Relaxed structures: In6Ga2Se5S3

A uniaxial stress strained In6Ga2Se5S3 along [1-100]. Positive strain is tensile. Indices refer to the conventional cell of the ordered crystal (P3m1). The atoms and the rest of the lattice relaxed, so that the only stress is the imposed one.

In6Ga2Se5S3 (P3m1), -3% uniaxial strain along [1-100], relaxed in PBE+D3(BJ) (VASP):
{"group": "Cm", "cell": {"a": 6.566, "b": 3.946, "c": 32.708, "beta": 90.0}, "sites": [["Ga", "2a", 0.3407, 0, 0.4605], ["Ga", "2a", 0.4893, 0.5, 0.7894], ["In", "2a", 0.3382, 0, 0.9588], ["In", "2a", 0.3383, 0, 0.5406], ["In", "2a", 0.34, 0, 0.0441], ["In", "2a", 0.4879, 0.5, 0.2901], ["In", "2a", 0.4886, 0.5, 0.7091], ["In", "2a", 0.4895, 0.5, 0.2048], ["S", "2a", 0.1787, 0.5, 0.0804], ["S", "2a", 0.3273, 0, 0.6727], ["S", "2a", 0.3282, 0, 0.1684], ["Se", "2a", 0.1775, 0.5, 0.9166], ["Se", "2a", 0.1778, 0.5, 0.4255], ["Se", "2a", 0.1778, 0.5, 0.5826], ["Se", "2a", 0.3264, 0, 0.8243], ["Se", "2a", 0.3272, 0, 0.3322]]}

In6Ga2Se5S3 (P3m1), -1.5% uniaxial strain along [1-100], relaxed in PBE+D3(BJ) (VASP):
{"group": "Cm", "cell": {"a": 6.667, "b": 3.926, "c": 32.61, "beta": 90.02}, "sites": [["Ga", "2a", 0.3366, 0, 0.4604], ["Ga", "2a", 0.4966, 0.5, 0.7895], ["In", "2a", 0.3353, 0, 0.9587], ["In", "2a", 0.3355, 0, 0.5408], ["In", "2a", 0.3357, 0, 0.0443], ["In", "2a", 0.4935, 0.5, 0.2901], ["In", "2a", 0.4945, 0.5, 0.2046], ["In", "2a", 0.4954, 0.5, 0.7089], ["S", "2a", 0.1717, 0.5, 0.0804], ["S", "2a", 0.3304, 0, 0.1684], ["S", "2a", 0.3314, 0, 0.6728], ["Se", "2a", 0.1716, 0.5, 0.4255], ["Se", "2a", 0.1716, 0.5, 0.9167], ["Se", "2a", 0.1719, 0.5, 0.5826], ["Se", "2a", 0.3299, 0, 0.3321], ["Se", "2a", 0.3317, 0, 0.8243]]}

In6Ga2Se5S3 (P3m1), +1.5% uniaxial strain along [1-100], relaxed in PBE+D3(BJ) (VASP):
{"group": "Cm", "cell": {"a": 6.87, "b": 3.893, "c": 32.354, "beta": 90.01}, "sites": [["Ga", "2a", 0.1683, 0.5, 0.46], ["Ga", "2a", 0.4975, 0.5, 0.7898], ["In", "2a", 0.1666, 0.5, 0.9584], ["In", "2a", 0.167, 0.5, 0.5411], ["In", "2a", 0.1676, 0.5, 0.0447], ["In", "2a", 0.4966, 0.5, 0.2905], ["In", "2a", 0.497, 0.5, 0.7085], ["In", "2a", 0.4974, 0.5, 0.2042], ["S", "2a", 0.1659, 0.5, 0.6729], ["S", "2a", 0.1661, 0.5, 0.1685], ["S", "2a", 0.3365, 0, 0.0803], ["Se", "2a", 0.1656, 0.5, 0.8242], ["Se", "2a", 0.1659, 0.5, 0.332], ["Se", "2a", 0.3359, 0, 0.9168], ["Se", "2a", 0.3363, 0, 0.4255], ["Se", "2a", 0.3364, 0, 0.5825]]}

In6Ga2Se5S3 (P3m1), +3% uniaxial strain along [1-100], relaxed in PBE+D3(BJ) (VASP):
{"group": "Cm", "cell": {"a": 6.972, "b": 3.879, "c": 32.202, "beta": 90.0}, "sites": [["Ga", "2a", 0.1722, 0.5, 0.5402], ["Ga", "2a", 0.4921, 0.5, 0.21], ["In", "2a", 0.1695, 0.5, 0.0418], ["In", "2a", 0.1701, 0.5, 0.4587], ["In", "2a", 0.1711, 0.5, 0.955], ["In", "2a", 0.4907, 0.5, 0.7093], ["In", "2a", 0.4921, 0.5, 0.2917], ["In", "2a", 0.4926, 0.5, 0.7961], ["S", "2a", 0.163, 0.5, 0.3271], ["S", "2a", 0.1634, 0.5, 0.8315], ["S", "2a", 0.3419, 0, 0.9197], ["Se", "2a", 0.1614, 0.5, 0.1758], ["Se", "2a", 0.1623, 0.5, 0.668], ["Se", "2a", 0.3411, 0, 0.0832], ["Se", "2a", 0.3414, 0, 0.5746], ["Se", "2a", 0.3418, 0, 0.4175]]}

In6Ga2Se5S3 (P3m1), +3% uniaxial strain along [1-100], other dimensions held, relaxed in PBE+D3(BJ) (VASP):
{"group": "Cm", "cell": {"a": 6.972, "b": 3.908, "c": 32.496, "beta": 90.0}, "sites": [["Ga", "2a", 0.1709, 0.5, 0.54], ["Ga", "2a", 0.4941, 0.5, 0.2103], ["In", "2a", 0.169, 0.5, 0.0413], ["In", "2a", 0.1694, 0.5, 0.459], ["In", "2a", 0.1702, 0.5, 0.9551], ["In", "2a", 0.4927, 0.5, 0.7097], ["In", "2a", 0.4938, 0.5, 0.2915], ["In", "2a", 0.4938, 0.5, 0.7959], ["S", "2a", 0.1638, 0.5, 0.8308], ["S", "2a", 0.1638, 0.5, 0.3263], ["S", "2a", 0.3402, 0, 0.9203], ["Se", "2a", 0.1628, 0.5, 0.1764], ["Se", "2a", 0.1632, 0.5, 0.6689], ["Se", "2a", 0.3395, 0, 0.5739], ["Se", "2a", 0.3396, 0, 0.0823], ["Se", "2a", 0.34, 0, 0.4183]]}
